Relaxed structures: Cd2Zn3SeTe4

Hydrostatic pressure was applied to Cd2Zn3SeTe4. The atoms and the lattice relaxed at each pressure.

Cd2Zn3SeTe4 (R3m), relaxed in rev-vdW-DF2 (CP2K):
{"group": "R3m", "cell": {"a": 4.432, "c": 54.391}, "sites": [["Cd", "3a", 0, 0, 0.1002], ["Cd", "3a", 0, 0, 0.4983], ["Se", "3a", 0, 0, 0.4493], ["Te", "3a", 0, 0, 0.0476], ["Te", "3a", 0, 0, 0.2511], ["Te", "3a", 0, 0, 0.6495], ["Te", "3a", 0, 0, 0.8528], ["Zn", "3a", 0, 0, 0.3006], ["Zn", "3a", 0, 0, 0.6986], ["Zn", "3a", 0, 0, 0.9019]]}

Cd2Zn3SeTe4 (R3m), at 0.5 GPa, relaxed in r2SCAN (VASP):
{"group": "R3m", "cell": {"a": 4.368, "c": 53.765}, "sites": [["Cd", "3a", 0, 0, 0.5014], ["Cd", "3a", 0, 0, 0.8999], ["Se", "3a", 0, 0, 0.5504], ["Te", "3a", 0, 0, 0.1468], ["Te", "3a", 0, 0, 0.3507], ["Te", "3a", 0, 0, 0.7489], ["Te", "3a", 0, 0, 0.9525], ["Zn", "3a", 0, 0, 0.0979], ["Zn", "3a", 0, 0, 0.3016], ["Zn", "3a", 0, 0, 0.6999]]}

Cd2Zn3SeTe4 (R3m), at 0.5 GPa, relaxed in PBEsol (Quantum ESPRESSO):
{"group": "R3m", "cell": {"a": 4.335, "c": 53.332}, "sites": [["Cd", "3a", 0, 0, 0.5015], ["Cd", "3a", 0, 0, 0.8998], ["Se", "3a", 0, 0, 0.5505], ["Te", "3a", 0, 0, 0.1469], ["Te", "3a", 0, 0, 0.3507], ["Te", "3a", 0, 0, 0.7489], ["Te", "3a", 0, 0, 0.9524], ["Zn", "3a", 0, 0, 0.0979], ["Zn", "3a", 0, 0, 0.3015], ["Zn", "3a", 0, 0, 0.6998]]}

Cd2Zn3SeTe4 (R3m), at 1 GPa, relaxed in r2SCAN (VASP):
{"group": "R3m", "cell": {"a": 4.353, "c": 53.605}, "sites": [["Cd", "3a", 0, 0, 0.5014], ["Cd", "3a", 0, 0, 0.8999], ["Se", "3a", 0, 0, 0.5505], ["Te", "3a", 0, 0, 0.1468], ["Te", "3a", 0, 0, 0.3507], ["Te", "3a", 0, 0, 0.7489], ["Te", "3a", 0, 0, 0.9525], ["Zn", "3a", 0, 0, 0.0979], ["Zn", "3a", 0, 0, 0.3016], ["Zn", "3a", 0, 0, 0.6999]]}

Cd2Zn3SeTe4 (R3m), at 1 GPa, relaxed in PBEsol (Quantum ESPRESSO):
{"group": "R3m", "cell": {"a": 4.322, "c": 53.18}, "sites": [["Cd", "3a", 0, 0, 0.1002], ["Cd", "3a", 0, 0, 0.4984], ["Se", "3a", 0, 0, 0.4495], ["Te", "3a", 0, 0, 0.0476], ["Te", "3a", 0, 0, 0.2511], ["Te", "3a", 0, 0, 0.6493], ["Te", "3a", 0, 0, 0.8531], ["Zn", "3a", 0, 0, 0.3002], ["Zn", "3a", 0, 0, 0.6985], ["Zn", "3a", 0, 0, 0.9021]]}

Cd2Zn3SeTe4 (R3m), at 1 GPa, relaxed in rev-vdW-DF2 (CP2K):
{"group": "R3m", "cell": {"a": 4.399, "c": 54.019}, "sites": [["Cd", "3a", 0, 0, 0.1002], ["Cd", "3a", 0, 0, 0.4983], ["Se", "3a", 0, 0, 0.4492], ["Te", "3a", 0, 0, 0.0476], ["Te", "3a", 0, 0, 0.2511], ["Te", "3a", 0, 0, 0.6495], ["Te", "3a", 0, 0, 0.8528], ["Zn", "3a", 0, 0, 0.3006], ["Zn", "3a", 0, 0, 0.6987], ["Zn", "3a", 0, 0, 0.9019]]}

Cd2Zn3SeTe4 (R3m), at 1.5 GPa, relaxed in r2SCAN (VASP):
{"group": "R3m", "cell": {"a": 4.339, "c": 53.455}, "sites": [["Cd", "3a", 0, 0, 0.5015], ["Cd", "3a", 0, 0, 0.9], ["Se", "3a", 0, 0, 0.5505], ["Te", "3a", 0, 0, 0.1468], ["Te", "3a", 0, 0, 0.3507], ["Te", "3a", 0, 0, 0.7489], ["Te", "3a", 0, 0, 0.9525], ["Zn", "3a", 0, 0, 0.0979], ["Zn", "3a", 0, 0, 0.3016], ["Zn", "3a", 0, 0, 0.6998]]}

Cd2Zn3SeTe4 (R3m), at 1.5 GPa, relaxed in PBEsol (Quantum ESPRESSO):
{"group": "R3m", "cell": {"a": 4.309, "c": 53.042}, "sites": [["Cd", "3a", 0, 0, 0.5016], ["Cd", "3a", 0, 0, 0.8999], ["Se", "3a", 0, 0, 0.5506], ["Te", "3a", 0, 0, 0.1469], ["Te", "3a", 0, 0, 0.3506], ["Te", "3a", 0, 0, 0.7489], ["Te", "3a", 0, 0, 0.9524], ["Zn", "3a", 0, 0, 0.0979], ["Zn", "3a", 0, 0, 0.3015], ["Zn", "3a", 0, 0, 0.6997]]}

Cd2Zn3SeTe4 (R3m), at 2 GPa, relaxed in r2SCAN (VASP):
{"group": "R3m", "cell": {"a": 4.326, "c": 53.31}, "sites": [["Cd", "3a", 0, 0, 0.1], ["Cd", "3a", 0, 0, 0.4985], ["Se", "3a", 0, 0, 0.4495], ["Te", "3a", 0, 0, 0.0475], ["Te", "3a", 0, 0, 0.2511], ["Te", "3a", 0, 0, 0.6494], ["Te", "3a", 0, 0, 0.8532], ["Zn", "3a", 0, 0, 0.3002], ["Zn", "3a", 0, 0, 0.6985], ["Zn", "3a", 0, 0, 0.9021]]}

Cd2Zn3SeTe4 (R3m), at 2 GPa, relaxed in PBEsol (Quantum ESPRESSO):
{"group": "R3m", "cell": {"a": 4.296, "c": 52.893}, "sites": [["Cd", "3a", 0, 0, 0.5017], ["Cd", "3a", 0, 0, 0.8999], ["Se", "3a", 0, 0, 0.5506], ["Te", "3a", 0, 0, 0.1469], ["Te", "3a", 0, 0, 0.3506], ["Te", "3a", 0, 0, 0.7489], ["Te", "3a", 0, 0, 0.9524], ["Zn", "3a", 0, 0, 0.0979], ["Zn", "3a", 0, 0, 0.3015], ["Zn", "3a", 0, 0, 0.6997]]}
